Crystal record: CaBSbO5 (P3121)

This crystal was built from CaBPO5 (P3121) by replacing P by Sb.

We optimised the atoms and lattice with plane-wave r2SCAN in VASP, keeping the symmetry. We then ran the hybrid HSE06 (VASP) on the result. For comparison we relaxed it with PBEsol (VASP) and the machine-learned potential SevenNet-l3i5.

Computing times, on virtual CPUs of a shared Intel Xeon server
Method | k-points | One run
r2SCAN (VASP) | 4×4×3 | not given
r2SCAN (GPAW) | 4×4×3 | 40 min on 8 CPUs
PBEsol (VASP) | 4×4×3 | not given
LAK (VASP) | 4×4×3 | not given
mTASK (VASP) | 4×4×3 | not given
r2SCAN0 (VASP) | 2×2×2 | not given
HSE06 (VASP) | 2×2×2 | not given
SevenNet-l3i5 | n/a | 1.6 s on 1 CPU
One run is the wall time to compute the 24-atom cell from scratch, at fixed geometry with those k-points, plus any analysis of its bands, orbitals and charges, which differs between methods.

A machine-learned potential finds that this structure, once disturbed, distorts and gains at least 62 meV per atom. Spin-orbit coupling is left out of the properties listed below, though the crystal holds Sb.

Trigonal, P3121 (No. 152), with a = 7.001 Å, c = 7.147 Å
B 3a (0.1039, 0.1039, 0)
O 3b (0, 0.9783, 0.167), 6c (0.1640, 0.6276, 0.358), 6c (0.1575, 0.3440, 0.010)
Sb 3b (0, 0.4357, 0.167)
Ca 3a (0.4249, 0, 1/3)

Ca has 6 O at 2.32 to 2.56 Å; B has 4 O at 1.44 to 1.53 Å; Sb has 4 O at 1.86 to 1.90 Å.

At 0 K, SevenNet-l3i5 finds it unstable against strain.

Property | Method and value
Band gap (eV) | r2SCAN gives 1.99, HSE06 gives 3.18, PBEsol gives 1.28
Formation energy (eV/atom) | r2SCAN gives −2.259, PBEsol gives −2.137, SevenNet-l3i5 gives −2.046
Volume per atom (Å³) | r2SCAN gives 12.64, PBEsol gives 12.57, SevenNet-l3i5 gives 13.10
Harmonic-mean electron mass (m_e) | r2SCAN gives 0.522, PBEsol gives 0.485

In r2SCAN the gap is direct; the valence edge is mainly O p; the conduction edge is mainly O p and Sb s. r2SCAN0 typically makes a semiconductor's gap 0.7 eV too wide. The hybrid r2SCAN0 in the program VASP disagrees on the band gap, giving 4.27 eV. mTASK in the program VASP disagrees on the harmonic-mean electron mass, giving 0.683 m_e.